Relaxed structures: CoPt2Ni

Films of CoPt2Ni with (110) faces were cut to different thicknesses. Each has the bulk's composition, and bare surfaces. Indices refer to the conventional cell of the ordered crystal (Pmm2). The in-plane lattice was held at the bulk's, and all atoms relaxed.

The (110) surface of CoPt2Ni (Pmm2), 4.3 Å film, spin-polarized, relaxed in r2SCAN:
8
Lattice="5.3396 0 0 0 4.5848 0 0 0 15.1565" pbc="T T F"
Pt 4.065 0.708 6.457
Pt 2.551 3.01 6.472
Ni 1.283 0.713 6.6
Co 5.312 2.976 6.602
Co 5.312 1.479 8.555
Ni 1.283 3.742 8.556
Pt 2.551 1.445 8.685
Pt 4.065 3.747 8.699

The (110) surface of CoPt2Ni (Pmm2), 4.3 Å film, spin-polarized, relaxed in PBEsol:
8
Lattice="5.2956 0 0 0 4.5442 0 0 0 15.1565" pbc="T T F"
Pt 4.017 0.724 6.478
Pt 2.533 2.993 6.47
Ni 1.261 0.716 6.589
Co 5.291 2.96 6.625
Co 5.291 1.455 8.532
Ni 1.261 3.699 8.567
Pt 2.533 1.423 8.687
Pt 4.017 3.691 8.679

The (110) surface of CoPt2Ni (Pmm2), 6.5 Å film, spin-polarized, relaxed in r2SCAN:
12
Lattice="5.3396 0 0 0 4.5848 0 0 0 17.3131" pbc="T T F"
Ni 1.316 0.687 6.532
Pt 4.046 0.696 6.478
Pt 2.535 2.981 6.456
Co 0.011 2.967 6.612
Pt 2.491 1.442 8.657
Co 5.298 1.442 8.657
Ni 1.296 3.734 8.657
Pt 4.055 3.734 8.657
Co 0.011 4.501 10.701
Ni 1.316 2.196 10.781
Pt 4.046 2.187 10.835
Pt 2.535 4.486 10.857

The (110) surface of CoPt2Ni (Pmm2), 6.5 Å film, spin-polarized, relaxed in PBEsol:
12
Lattice="5.2956 0 0 0 4.5442 0 0 0 17.3131" pbc="T T F"
Pt 4.014 0.706 6.488
Pt 2.532 2.972 6.465
Ni 1.251 0.682 6.596
Co 0.014 2.946 6.623
Pt 2.512 1.429 8.657
Co 5.275 1.429 8.657
Ni 1.27 3.701 8.657
Pt 4.036 3.701 8.657
Ni 1.251 2.175 10.717
Co 0.014 4.455 10.69
Pt 4.014 2.152 10.825
Pt 2.532 4.43 10.848

The (110) surface of CoPt2Ni (Pmm2), 8.6 Å film, spin-polarized, relaxed in r2SCAN:
16
Lattice="5.3396 0 0 0 4.5848 0 0 0 19.4696" pbc="T T F"
Pt 2.551 2.938 6.447
Ni 1.315 0.633 6.525
Pt 4.055 0.663 6.46
Co 0.023 2.931 6.612
Pt 2.498 1.411 8.645
Co 5.303 1.422 8.647
Ni 1.275 3.705 8.669
Pt 4.063 3.719 8.659
Ni 1.275 2.192 10.8
Pt 4.063 2.177 10.81
Pt 2.498 4.485 10.825
Co 5.303 4.474 10.823
Ni 1.315 0.679 12.944
Co 0.023 2.966 12.857
Pt 4.055 0.648 13.01
Pt 2.551 2.958 13.023

The (110) surface of CoPt2Ni (Pmm2), 8.6 Å film, spin-polarized, relaxed in PBEsol:
16
Lattice="5.2956 0 0 0 4.5442 0 0 0 19.4696" pbc="T T F"
Pt 4.013 0.675 6.485
Pt 2.537 2.94 6.471
Ni 1.251 0.646 6.595
Co 0.022 2.915 6.632
Co 5.281 1.428 8.62
Pt 2.51 1.418 8.661
Ni 1.253 3.686 8.673
Pt 4.041 3.696 8.669
Pt 4.041 2.148 10.801
Ni 1.253 2.158 10.796
Pt 2.51 4.426 10.808
Co 5.281 4.416 10.85
Co 0.022 2.929 12.838
Ni 1.251 0.654 12.874
Pt 4.013 0.625 12.984
Pt 2.537 2.904 12.999
